Relaxed structures: TaRuO4

Films of TaRuO4 with (100) faces were cut to different thicknesses. Each has the bulk's composition, and bare surfaces. Indices refer to the conventional cell of the ordered crystal (Cmmm). On the tetragonal axes of the simpler crystal in which Ta and Ru aren't told apart, (100) is of the type {110}. The in-plane lattice was held at the bulk's, and all atoms relaxed.

The (100) surface of TaRuO4 (Cmmm), 6.4 Å film, relaxed in LDA (Quantum ESPRESSO):
12
Lattice="6.5377 0 0 0 3.0913 0 0 0 18.6954" pbc="T T F"
O 0 0 6.416
Ru 0 1.546 7.48
O 2.033 1.546 7.54
O 4.505 1.546 7.54
Ta 3.269 0 7.911
O 0 0 8.966
O 3.269 0 9.729
Ta 0 0 10.785
O 1.236 1.546 11.156
Ru 3.269 1.546 11.215
O 5.302 1.546 11.156
O 3.269 0 12.28

The (100) surface of TaRuO4 (Cmmm), 9.6 Å film, relaxed in LDA (Quantum ESPRESSO):
18
Lattice="6.5377 0 0 0 3.0913 0 0 0 21.9019" pbc="T T F"
O 0 0 6.556
O 2.028 1.546 7.545
O 4.51 1.546 7.545
Ru 0 1.546 7.607
Ta 3.269 0 7.856
O 0 0 8.967
O 3.269 0 9.685
Ta 0 0 10.951
O 1.268 1.546 10.951
Ru 3.269 1.546 10.951
O 5.269 1.546 10.951
O 3.269 0 12.217
O 0 0 12.935
Ta 3.269 0 14.046
Ru 0 1.546 14.295
O 2.028 1.546 14.357
O 4.51 1.546 14.357
O 0 0 15.346

The (100) surface of TaRuO4 (Cmmm), 12.8 Å film, relaxed in LDA (Quantum ESPRESSO):
24
Lattice="6.5377 0 0 0 3.0913 0 0 0 25.1084" pbc="T T F"
O 0 0 6.491
Ru 0 1.546 7.538
O 2.033 1.546 7.531
O 4.505 1.546 7.531
Ta 3.269 0 7.872
O 0 0 8.896
O 3.269 0 9.69
Ta 0 0 10.859
O 1.275 1.546 10.906
O 5.262 1.546 10.906
Ru 3.269 1.546 11.042
O 3.269 0 12.254
O 0 0 12.855
Ru 0 1.546 14.066
Ta 3.269 0 14.249
O 1.994 1.546 14.203
O 4.544 1.546 14.203
O 0 0 15.418
O 3.269 0 16.212
Ta 0 0 17.236
O 1.236 1.546 17.578
Ru 3.269 1.546 17.57
O 5.302 1.546 17.578
O 3.269 0 18.617
